Relaxed structures: Ta2V

One point defect at a time was put into Ta2V: V vacancy; Ta vacancy. The perfect cell has 27 atoms. Its lattice was held, and the atoms relaxed.

A neutral V vacancy in Ta2V (I4/mmm), 27-atom cell, relaxed in PBEsol (VASP):
{"group": "I4/mmm", "cell": {"a": 9.508, "c": 9.637}, "sites": [["Ta", "4e", 0, 0, 0.1513], ["Ta", "16m", 0.1614, 0.1614, 0.346], ["Ta", "16n", 0, 0.3303, 0.1628], ["V", "8h", 0.1711, 0.1711, 0], ["V", "8j", 0, 0.3423, 0.5]]}

A neutral Ta vacancy in Ta2V (I4/mmm), 27-atom cell, relaxed in PBEsol (VASP):
{"group": "I4mm", "cell": {"a": 9.508, "c": 9.637}, "sites": [["Ta", "2a", 0, 0, 0.4951], ["Ta", "8c", 0.1569, 0.1569, 0.9985], ["Ta", "8c", 0.1695, 0.1695, 0.6727], ["Ta", "8d", 0, 0.3293, 0.4887], ["Ta", "8d", 0, 0.34, 0.1746], ["V", "2a", 0, 0, 0.818], ["V", "8c", 0.1711, 0.1711, 0.3332], ["V", "8d", 0, 0.3293, 0.8355]]}
